Relaxed structures: Y4SiGeS2

Films of Y4SiGeS2 with (100) faces were cut to different thicknesses. Each has the bulk's composition, and bare surfaces. The in-plane lattice was held at the bulk's, and all atoms relaxed.

Y4SiGeS2 (I-4m2), relaxed in PBEsol:
{"group": "I-4m2", "cell": {"a": 5.633, "c": 11.271}, "sites": [["Ge", "2a", 0, 0, 0], ["S", "2b", 0, 0, 0.5], ["S", "2c", 0, 0.5, 0.25], ["Si", "2d", 0, 0.5, 0.75], ["Y", "4e", 0, 0, 0.2531], ["Y", "4f", 0, 0.5, 0.0021]]}

The (100) surface of Y4SiGeS2 (I-4m2), 5.6 Å film, relaxed in r2SCAN:
16
Lattice="5.7143 0 0 0 11.4612 0 0 0 15.8167" pbc="T T F"
Ge 2.857 5.703 6.294
Si 0 8.627 6.312
S 2.857 0.049 6.52
S 0 2.814 6.516
Y 0 5.722 6.485
Y 2.857 8.614 6.494
Y 2.857 2.874 6.713
Y 0 11.441 6.705
Y 2.857 5.711 9.112
Y 0 8.605 9.104
Y 0 2.883 9.323
S 0 5.779 9.297
S 2.857 8.545 9.301
Y 2.857 11.452 9.331
Si 2.857 2.896 9.505
Ge 0 11.434 9.522

The (100) surface of Y4SiGeS2 (I-4m2), 5.6 Å film, relaxed in PBEsol:
16
Lattice="5.6332 0 0 0 11.2704 0 0 0 15.8167" pbc="T T F"
Ge 2.817 5.626 6.295
Si 0 8.467 6.325
S 2.817 0.038 6.514
S 0 2.778 6.51
Y 0 5.596 6.519
Y 2.817 8.501 6.528
Y 2.817 2.807 6.718
Y 0 11.269 6.714
Y 2.817 5.633 9.103
Y 0 8.442 9.099
Y 0 2.866 9.289
S 0 5.673 9.302
S 2.817 8.413 9.307
Y 2.817 11.231 9.298
Si 2.817 2.832 9.491
Ge 0 11.261 9.522

The (100) surface of Y4SiGeS2 (I-4m2), 8.5 Å film, relaxed in r2SCAN:
24
Lattice="5.7143 0 0 0 11.4612 0 0 0 18.6334" pbc="T T F"
S 2.857 0.041 6.426
S 0 2.822 6.425
Ge 2.857 5.72 6.385
Si 0 8.606 6.402
Y 0 5.714 6.541
Y 2.857 8.62 6.545
Y 2.857 2.878 6.569
Y 0 11.433 6.56
Ge 0 0.003 9.317
Y 2.857 0.022 9.317
Y 0 2.859 9.317
Si 2.857 2.868 9.317
S 0 5.731 9.317
Y 2.857 5.715 9.317
Y 0 8.607 9.317
S 2.857 8.598 9.317
Y 2.857 2.878 12.064
Y 0 5.714 12.092
Y 2.857 8.62 12.089
Y 0 11.433 12.073
S 2.857 0.041 12.207
S 0 2.822 12.209
Ge 2.857 5.72 12.249
Si 0 8.606 12.232

The (100) surface of Y4SiGeS2 (I-4m2), 8.5 Å film, relaxed in PBEsol:
24
Lattice="5.6332 0 0 0 11.2704 0 0 0 18.6334" pbc="T T F"
S 2.817 0.03 6.44
S 0 2.787 6.439
Ge 2.817 5.646 6.4
Si 0 8.445 6.432
Y 0 0.008 6.584
Y 2.817 2.794 6.596
Y 0 5.573 6.6
Y 2.817 8.521 6.602
Ge 0 -0.001 9.317
Y 2.817 0.007 9.317
Y 0 2.826 9.317
Si 2.817 2.823 9.317
S 0 5.633 9.317
Y 2.817 5.641 9.317
Y 0 8.44 9.317
S 2.817 8.457 9.317
Y 0 0.008 12.05
Y 2.817 2.794 12.038
Y 0 5.573 12.034
Y 2.817 8.521 12.032
S 2.817 0.03 12.193
S 0 2.787 12.194
Ge 2.817 5.646 12.233
Si 0 8.445 12.202

The (100) surface of Y4SiGeS2 (I-4m2), 11.3 Å film, relaxed in r2SCAN:
32
Lattice="5.7143 0 0 0 11.4612 0 0 0 21.45" pbc="T T F"
Ge 2.857 5.717 6.318
Si 0 8.611 6.345
S 2.857 0.044 6.416
S 0 2.819 6.418
Y 0 5.704 6.518
Y 2.857 8.63 6.524
Y 2.857 2.866 6.586
Y 0 11.446 6.573
Y 2.857 5.719 9.246
Y 0 8.598 9.244
Ge 0 0.001 9.343
Y 2.857 0.012 9.312
Y 0 2.866 9.311
Si 2.857 2.867 9.343
S 0 5.733 9.29
S 2.857 8.595 9.292
Y 0 5.743 12.138
Ge 2.857 5.732 12.107
Si 0 8.598 12.107
Y 2.857 8.596 12.139
S 2.857 0.002 12.16
S 0 2.865 12.158
Y 2.857 2.868 12.206
Y 0 11.45 12.204
Y 0 2.899 14.926
Y 2.857 5.716 14.877
Y 0 8.597 14.864
Y 2.857 11.435 14.932
S 0 5.775 15.034
S 2.857 8.549 15.032
Si 2.857 2.88 15.105
Ge 0 11.448 15.132

The (100) surface of Y4SiGeS2 (I-4m2), 11.3 Å film, relaxed in PBEsol:
32
Lattice="5.6332 0 0 0 11.2704 0 0 0 21.45" pbc="T T F"
Ge 2.817 5.645 6.343
Si 0 8.447 6.385
S 2.817 0.035 6.459
S 0 2.781 6.461
Y 0 0.012 6.623
Y 2.817 2.792 6.638
Y 0 5.573 6.597
Y 2.817 8.522 6.604
Y 0 2.842 9.335
S 0 5.635 9.313
Y 2.817 5.644 9.262
Y 0 8.432 9.265
S 2.817 8.454 9.316
Y 2.817 11.258 9.336
Ge 0 0.003 9.372
Si 2.817 2.817 9.372
S 2.817 0 12.137
S 0 2.819 12.134
Y 0 5.623 12.114
Ge 2.817 5.638 12.078
Si 0 8.453 12.078
Y 2.817 8.478 12.115
Y 0 0.009 12.188
Y 2.817 2.797 12.185
Y 0 2.887 14.846
Y 2.817 5.647 14.827
Y 0 8.427 14.812
Y 2.817 11.208 14.853
S 0 5.67 14.991
S 2.817 8.416 14.989
Ge 0 0.01 15.107
Si 2.817 2.812 15.065

The (100) surface of Y4SiGeS2 (I-4m2), 14.1 Å film, relaxed in r2SCAN:
40
Lattice="5.7143 0 0 0 11.4612 0 0 0 24.2667" pbc="T T F"
Ge 2.857 5.721 6.319
Si 0 8.605 6.342
S 2.857 0.04 6.383
S 0 2.822 6.384
Y 2.857 2.866 6.546
Y 0 5.703 6.511
Y 2.857 8.63 6.516
Y 0 11.445 6.532
Y 2.857 0.016 9.292
Y 0 2.863 9.292
Si 2.857 2.871 9.295
S 0 5.731 9.278
Y 2.857 5.724 9.256
Y 0 8.595 9.257
S 2.857 8.596 9.28
Ge 0 11.459 9.291
S 2.857 0.004 12.133
S 0 2.864 12.133
Y 2.857 2.868 12.133
Y 0 5.735 12.133
Ge 2.857 5.738 12.133
Si 0 8.59 12.133
Y 2.857 8.603 12.133
Y 0 11.448 12.133
Y 2.857 0.016 14.975
Y 0 2.863 14.975
Si 2.857 2.871 14.972
S 0 5.731 14.989
Y 2.857 5.724 15.011
Y 0 8.595 15.01
S 2.857 8.596 14.987
Ge 0 11.459 14.976
Y 2.857 2.866 17.721
Y 0 11.445 17.734
Y 0 5.703 17.755
Y 2.857 8.63 17.751
S 2.857 0.04 17.884
S 0 2.822 17.883
Ge 2.857 5.721 17.947
Si 0 8.605 17.925

The (100) surface of Y4SiGeS2 (I-4m2), 14.1 Å film, relaxed in PBEsol:
40
Lattice="5.6332 0 0 0 11.2704 0 0 0 24.2667" pbc="T T F"
S 2.817 0.032 6.443
S 0 2.783 6.445
Ge 2.817 5.648 6.368
Si 0 8.44 6.407
Y 0 0.01 6.595
Y 2.817 2.792 6.613
Y 0 5.569 6.612
Y 2.817 8.526 6.617
Y 0 2.837 9.339
Si 2.817 2.825 9.334
S 0 5.633 9.325
Y 2.817 5.651 9.296
Y 0 8.427 9.303
S 2.817 8.456 9.326
Ge 0 11.266 9.327
Y 2.817 11.264 9.338
Y 0 0.015 12.133
S 2.817 0.006 12.133
S 0 2.815 12.133
Y 2.817 2.791 12.133
Y 0 5.608 12.133
Ge 2.817 5.645 12.133
Si 0 8.445 12.133
Y 2.817 8.493 12.133
Y 0 2.837 14.928
Si 2.817 2.825 14.933
S 0 5.633 14.942
S 2.817 8.456 14.94
Ge 0 11.266 14.94
Y 2.817 11.264 14.928
Y 2.817 5.651 14.97
Y 0 8.427 14.964
Y 2.817 8.526 17.649
Y 0 0.01 17.672
Y 2.817 2.792 17.654
Y 0 5.569 17.654
S 2.817 0.032 17.824
S 0 2.783 17.821
Ge 2.817 5.648 17.899
Si 0 8.44 17.86
